Relaxed structures: Ag3Al

In Ag3Al, every Ag atom was replaced by Cu, Zn or Au. Each began in the structure of Ag3Al, and the atoms and the lattice relaxed within its symmetry.

Ag3Al (Imm2), relaxed in PBEsol (our DFT code):
{"group": "Imm2", "cell": {"a": 2.951, "b": 9.208, "c": 4.781}, "sites": [["Ag", "2a", 0, 0, 0.9916], ["Ag", "4d", 0, 0.2398, 0.6072], ["Al", "2b", 0, 0.5, 0.9823]]}

Ag3Al (Imm2), relaxed in SOGGA (VASP):
{"group": "Imm2", "cell": {"a": 2.934, "b": 9.17, "c": 4.764}, "sites": [["Ag", "2a", 0, 0, 0.9892], ["Ag", "4d", 0, 0.241, 0.609], ["Al", "2b", 0, 0.5, 0.9813]]}

Ag3Al (Imm2), relaxed in r2SCAN (our DFT code):
{"group": "Imm2", "cell": {"a": 2.965, "b": 9.314, "c": 4.831}, "sites": [["Ag", "2a", 0, 0, 0.9927], ["Ag", "4d", 0, 0.2387, 0.6071], ["Al", "2b", 0, 0.5, 0.9816]]}

Ag3Al (Imm2), relaxed in HSE06 (our DFT code):
{"group": "Imm2", "cell": {"a": 3.074, "b": 9.253, "c": 4.779}, "sites": [["Ag", "2a", 0, 0, 0.003], ["Ag", "4d", 0, 0.2381, 0.5956], ["Al", "2b", 0, 0.5, 0.9943]]}

Cu3Al (Imm2), relaxed in PBEsol (our DFT code):
{"group": "Imm2", "cell": {"a": 2.734, "b": 8.271, "c": 4.263}, "sites": [["Al", "2b", 0, 0.5, 0.0108], ["Cu", "2a", 0, 0, 0.0158], ["Cu", "4d", 0, 0.2519, 0.3925]]}

Cu3Al (Imm2), relaxed in SOGGA (VASP):
{"group": "Imm2", "cell": {"a": 2.728, "b": 8.259, "c": 4.253}, "sites": [["Al", "2b", 0, 0.5, 0.9901], ["Cu", "2a", 0, 0, 0.9853], ["Cu", "4d", 0, 0.2521, 0.6065]]}

Cu3Al (Imm2), relaxed in r2SCAN (our DFT code):
{"group": "Imm2", "cell": {"a": 2.749, "b": 8.294, "c": 4.261}, "sites": [["Al", "2b", 0, 0.5, 0.9925], ["Cu", "2a", 0, 0, 0.9881], ["Cu", "4d", 0, 0.2516, 0.6039]]}

Zn3Al (Imm2), relaxed in SOGGA (VASP) (doubtful: it relaxed to a cell whose proportions differ from the given one's by over 8%):
{"group": "Imm2", "cell": {"a": 2.785, "b": 9.304, "c": 4.541}, "sites": [["Al", "2b", 0, 0.5, 0.0408], ["Zn", "2a", 0, 0, 0.0418], ["Zn", "4d", 0, 0.2502, 0.3645]]}

Zn3Al (Imm2), relaxed in r2SCAN (our DFT code):
{"group": "Imm2", "cell": {"a": 2.68, "b": 9.835, "c": 4.571}, "sites": [["Al", "2b", 0, 0.5, 0.0411], ["Zn", "2a", 0, 0, 0.0393], ["Zn", "4d", 0, 0.247, 0.3656]]}

Zn3Al (Imm2), relaxed in HSE06 (our DFT code):
{"group": "Imm2", "cell": {"a": 2.748, "b": 9.805, "c": 4.684}, "sites": [["Al", "2b", 0, 0.5, 0.9594], ["Zn", "2a", 0, 0, 0.9603], ["Zn", "4d", 0, 0.2491, 0.6344]]}

Au3Al (Imm2), relaxed in PBEsol (our DFT code) (doubtful):
{"group": "Imm2", "cell": {"a": 2.991, "b": 9.269, "c": 4.768}, "sites": [["Al", "2b", 0, 0.5, 0.0131], ["Au", "2a", 0, 0, 0.9834], ["Au", "4d", 0, 0.2251, 0.4075]]}

Au3Al (Imm2), relaxed in SOGGA (VASP):
{"group": "Imm2", "cell": {"a": 2.986, "b": 9.207, "c": 4.732}, "sites": [["Al", "2b", 0, 0.5, 0.9893], ["Au", "2a", 0, 0, 0.0133], ["Au", "4d", 0, 0.2278, 0.5929]]}

Cu3Al (Imm2), held on the lattice of Ag3Al, relaxed in PBEsol (our DFT code):
{"group": "Imm2", "cell": {"a": 2.951, "b": 9.208, "c": 4.78}, "sites": [["Al", "2b", 0, 0.5, 0.9785], ["Cu", "2a", 0, 0, 0.9684], ["Cu", "4d", 0, 0.2504, 0.6207]]}

Cu3Al (Imm2), held on the lattice of Ag3Al, relaxed in SOGGA (VASP):
{"group": "Imm2", "cell": {"a": 2.935, "b": 9.169, "c": 4.763}, "sites": [["Al", "2b", 0, 0.5, 0.0214], ["Cu", "2a", 0, 0, 0.0291], ["Cu", "4d", 0, 0.2508, 0.3806]]}

Cu3Al (Imm2), held on the lattice of Ag3Al, relaxed in r2SCAN (our DFT code):
{"group": "Imm2", "cell": {"a": 2.964, "b": 9.314, "c": 4.83}, "sites": [["Al", "2b", 0, 0.5, 0.0222], ["Cu", "2a", 0, 0, 0.0307], ["Cu", "4d", 0, 0.2466, 0.3793]]}
